Relaxed structures: PdTl2

In PdTl2, one Pd atom in 8 was replaced by Li, Cd or Pt. All runs used one cell of 24 atoms, in which the atoms and the lattice relaxed.

PdTl2 (I4/mcm), relaxed in r2SCAN+SOC:
{"group": "I4/mcm", "cell": {"a": 6.773, "c": 5.826}, "sites": [["Pd", "4a", 0, 0, 0.25], ["Tl", "8h", 0.1655, 0.3345, 0.5]]}

PdTl2 (I4/mcm), relaxed in HSE06:
{"group": "I4/mcm", "cell": {"a": 6.797, "c": 5.846}, "sites": [["Pd", "4a", 0, 0, 0.25], ["Tl", "8h", 0.167, 0.333, 0.5]]}

PdTl2 (I4/mcm), relaxed in HSE12:
{"group": "I4/mcm", "cell": {"a": 6.782, "c": 5.842}, "sites": [["Pd", "4a", 0, 0, 0.25], ["Tl", "8h", 0.1672, 0.3328, 0.5]]}

Li substituting for Pd in PdTl2 (I4/mcm), 1 in 8, relaxed in r2SCAN:
{"group": "I422", "cell": {"a": 9.617, "c": 11.756}, "sites": [["Li", "2b", 0, 0, 0.5], ["Pd", "2a", 0, 0, 0], ["Pd", "4c", 0, 0.5, 0], ["Pd", "4d", 0, 0.5, 0.25], ["Pd", "4e", 0, 0, 0.2581], ["Tl", "16k", 0.0818, 0.254, 0.3741], ["Tl", "16k", 0.0852, 0.2481, 0.8745]]}

Li substituting for Pd in PdTl2 (I4/mcm), 1 in 8, relaxed in PBEsol:
{"group": "I422", "cell": {"a": 9.515, "c": 11.543}, "sites": [["Li", "2b", 0, 0, 0.5], ["Pd", "2a", 0, 0, 0], ["Pd", "4c", 0, 0.5, 0], ["Pd", "4d", 0, 0.5, 0.25], ["Pd", "4e", 0, 0, 0.2557], ["Tl", "16k", 0.0839, 0.2528, 0.3744], ["Tl", "16k", 0.0853, 0.2488, 0.8746]]}

Li substituting for Pd in PdTl2 (I4/mcm), 1 in 8, relaxed in r2SCAN+SOC:
{"group": "I422", "cell": {"a": 9.58, "c": 11.698}, "sites": [["Li", "2b", 0, 0, 0.5], ["Pd", "2a", 0, 0, 0], ["Pd", "4c", 0, 0.5, 0], ["Pd", "4d", 0, 0.5, 0.25], ["Pd", "4e", 0, 0, 0.2581], ["Tl", "16k", 0.0832, 0.2537, 0.3742], ["Tl", "16k", 0.0849, 0.2483, 0.8744]]}

Li substituting for Pd in PdTl2 (I4/mcm), 1 in 8, relaxed in HSE06:
{"group": "I422", "cell": {"a": 9.611, "c": 11.76}, "sites": [["Li", "2b", 0, 0, 0.5], ["Pd", "2a", 0, 0, 0], ["Pd", "4c", 0, 0.5, 0], ["Pd", "4d", 0, 0.5, 0.25], ["Pd", "4e", 0, 0, 0.2585], ["Tl", "16k", 0.0816, 0.254, 0.3741], ["Tl", "16k", 0.0841, 0.2482, 0.8745]]}

Cd substituting for Pd in PdTl2 (I4/mcm), 1 in 8, relaxed in r2SCAN:
{"group": "I422", "cell": {"a": 9.694, "c": 11.786}, "sites": [["Cd", "2b", 0, 0, 0.5], ["Pd", "2a", 0, 0, 0], ["Pd", "4c", 0, 0.5, 0], ["Pd", "4d", 0, 0.5, 0.25], ["Pd", "4e", 0, 0, 0.2586], ["Tl", "16k", 0.0862, 0.2606, 0.3711], ["Tl", "16k", 0.0866, 0.2471, 0.8751]]}

Cd substituting for Pd in PdTl2 (I4/mcm), 1 in 8, relaxed in PBEsol:
{"group": "I422", "cell": {"a": 9.595, "c": 11.545}, "sites": [["Cd", "2b", 0, 0, 0.5], ["Pd", "2a", 0, 0, 0], ["Pd", "4c", 0, 0.5, 0], ["Pd", "4d", 0, 0.5, 0.25], ["Pd", "4e", 0, 0, 0.2562], ["Tl", "16k", 0.0863, 0.248, 0.8751], ["Tl", "16k", 0.0886, 0.2593, 0.3713]]}

Cd substituting for Pd in PdTl2 (I4/mcm), 1 in 8, relaxed in r2SCAN+SOC:
{"group": "I422", "cell": {"a": 9.659, "c": 11.715}, "sites": [["Cd", "2b", 0, 0, 0.5], ["Pd", "2a", 0, 0, 0], ["Pd", "4c", 0, 0.5, 0], ["Pd", "4d", 0, 0.5, 0.25], ["Pd", "4e", 0, 0, 0.2589], ["Tl", "16k", 0.0865, 0.2472, 0.8749], ["Tl", "16k", 0.0873, 0.2606, 0.3713]]}

Cd substituting for Pd in PdTl2 (I4/mcm), 1 in 8, relaxed in HSE06:
{"group": "I422", "cell": {"a": 9.688, "c": 11.792}, "sites": [["Cd", "2b", 0, 0, 0.5], ["Pd", "2a", 0, 0, 0], ["Pd", "4c", 0, 0.5, 0], ["Pd", "4d", 0, 0.5, 0.25], ["Pd", "4e", 0, 0, 0.2586], ["Tl", "16k", 0.0858, 0.2473, 0.8751], ["Tl", "16k", 0.0858, 0.2607, 0.371]]}

Pt substituting for Pd in PdTl2 (I4/mcm), 1 in 8, relaxed in r2SCAN:
{"group": "I422", "cell": {"a": 9.635, "c": 11.656}, "sites": [["Pd", "2a", 0, 0, 0], ["Pd", "4c", 0, 0.5, 0], ["Pd", "4d", 0, 0.5, 0.25], ["Pd", "4e", 0, 0, 0.2503], ["Pt", "2b", 0, 0, 0.5], ["Tl", "16k", 0.0841, 0.2498, 0.8748], ["Tl", "16k", 0.0852, 0.2502, 0.3753]]}

Pt substituting for Pd in PdTl2 (I4/mcm), 1 in 8, relaxed in PBEsol:
{"group": "I422", "cell": {"a": 9.558, "c": 11.399}, "sites": [["Pd", "2a", 0, 0, 0], ["Pd", "4c", 0, 0.5, 0], ["Pd", "4d", 0, 0.5, 0.25], ["Pd", "4e", 0, 0, 0.2501], ["Pt", "2b", 0, 0, 0.5], ["Tl", "16k", 0.0853, 0.2499, 0.8748], ["Tl", "16k", 0.0862, 0.2505, 0.3751]]}

Pt substituting for Pd in PdTl2 (I4/mcm), 1 in 8, relaxed in r2SCAN+SOC:
{"group": "I422", "cell": {"a": 9.597, "c": 11.606}, "sites": [["Pd", "2a", 0, 0, 0], ["Pd", "4c", 0, 0.5, 0], ["Pd", "4d", 0, 0.5, 0.25], ["Pd", "4e", 0, 0, 0.2503], ["Pt", "2b", 0, 0, 0.5], ["Tl", "16k", 0.0848, 0.2498, 0.8747], ["Tl", "16k", 0.0854, 0.2502, 0.3754]]}

Pt substituting for Pd in PdTl2 (I4/mcm), 1 in 8, relaxed in HSE06:
{"group": "I422", "cell": {"a": 9.625, "c": 11.649}, "sites": [["Pd", "2a", 0, 0, 0], ["Pd", "4c", 0, 0.5, 0], ["Pd", "4d", 0, 0.5, 0.25], ["Pd", "4e", 0, 0, 0.2506], ["Pt", "2b", 0, 0, 0.5], ["Tl", "16k", 0.0833, 0.2498, 0.8747], ["Tl", "16k", 0.0839, 0.2501, 0.3755]]}

Pt substituting for Pd in PdTl2 (I4/mcm), 1 in 8, relaxed in HSE12:
{"group": "I422", "cell": {"a": 9.598, "c": 11.656}, "sites": [["Pd", "2a", 0, 0, 0], ["Pd", "4c", 0, 0.5, 0], ["Pd", "4d", 0, 0.5, 0.25], ["Pd", "4e", 0, 0, 0.2505], ["Pt", "2b", 0, 0, 0.5], ["Tl", "16k", 0.0831, 0.2498, 0.8747], ["Tl", "16k", 0.0835, 0.2501, 0.3755]]}
